In3Ga3B2N8 (Cm)

In3Ga3B2N8 was built from In3Ga3Al2N8 (Cm; itself made from InN by substitution) by replacing Al by B.

Method
PBE: plane-wave DFT, gave the structure
HSE03: hybrid DFT, at the PBE geometry
PET-MAD-S 1.6: machine-learned potential, relaxed for itself

Computing times, on virtual CPUs of a shared Intel Xeon (Granite Rapids) server
Method | k-points | One run
PBE | 8×5×8 | 4 min on 2 CPUs
r2SCAN+rVV10 | 8×5×8 | 3.8 min on 2 CPUs
HSE03 | 5×3×5 | 3.1 min on 6 CPUs
PET-MAD-S 1.6 | n/a | under 1 s on 1 CPU
One run is the wall time to compute the 16-atom cell from scratch, at fixed geometry with those k-points, plus any analysis of its bands, orbitals and charges, which differs between methods.

Structure
The crystal is monoclinic (Cm). Its primitive cell in extended XYZ format, in Å:
16
Lattice="0 -3.0076 0 -6.0961 0 -0.341 2.4028 1.5037 -10.465" pbc="T T T"
N -1.068 -1.504 -4.722
N -2.278 0 -2.157
N -3.89 0 -4.839
N -5.319 -1.504 -2.345
N 1.157 0 -9.582
N 1.065 -1.504 -7.525
N -1.907 -1.504 -9.599
N -1.986 0 -7.47
B 1.087 0 -8.116
B -1.968 -1.504 -8.111
Ga -1.164 -1.504 -2.791
Ga -4.167 0 -2.954
Ga -2.042 0 -5.511
In 0.02 -1.504 -10.487
In -2.971 0 -10.647
In 1 -1.504 -5.417

In has 4 N at 2.09 to 2.18 Å; Ga has 4 N at 1.90 to 2.10 Å; B has 3 N at 1.47 to 1.63 Å.

Properties
Property | PBE | HSE03 | PET-MAD-S 1.6
Band gap (eV) | 0.18 | 1.05 | n/a
Formation energy (eV/atom) | −0.069 | n/a | −0.282
Volume per atom (Å³) | 12.15 | n/a | 11.81
Bulk modulus (GPa) | n/a | n/a | 178

The PBE gap is so narrow that the bands may be crossed or inverted. The tight-binding model GFN1-xTB disagrees on the volume per atom, giving 13.14 Å³.

Stability
At 0 K, PET-MAD-S 1.6 finds no imaginary vibration in a supercell of 32 atoms.